Crystal record: PdCuAu3 (Cm)

PdCuAu3 was modelled from PdCu4 (I4/m) by replacing 75% of the Cu by Au in an ordered pattern.

We optimised the atoms and lattice with plane-wave r2SCAN in VASP, keeping the symmetry. For comparison we relaxed it with the machine-learned potential PET-OMAD-S.

Computing times, on virtual CPUs of a shared Intel Xeon server
Method | k-points | One run
r2SCAN (VASP) | 12×12×12 | not given
r2SCAN (GPAW) | 12×12×12 | 12 min on 8 CPUs
PET-OMAD-S | n/a | under 1 s on 1 CPU
One run is the wall time to compute the 5-atom cell from scratch, at fixed geometry with those k-points, plus any analysis of its bands, orbitals and charges, which differs between methods.

The density of states is a broadened average over interpolated bands, and can be 20% or more from the value at the Fermi level itself.

The crystal is monoclinic (Cm). Its primitive cell in fractional coordinates:
a, b, c = 4.872, 4.872, 4.924 Å; α, β, γ = 100.15°, 98.75°, 131.93°
Cu 0.2029 0.3997 0.6026
Au 0.7989 0.608 0.4069
Au 0.5991 0.1953 0.7944
Au 0.4015 0.7958 0.1974
Pd 0.9976 0.0012 0.9988

Property | Method and value
Formation energy (eV/atom) | r2SCAN gives −0.083, PET-OMAD-S gives −0.071
Volume per atom (Å³) | r2SCAN gives 15.91, PET-OMAD-S gives 15.40
Bulk modulus (GPa) | PET-OMAD-S gives 168
Density of states within 0.4 eV of E_F (states/eV per atom) | r2SCAN gives 0.31

It has no band gap in r2SCAN.

At 0 K, PET-OMAD-S finds no imaginary vibration in a supercell of 40 atoms.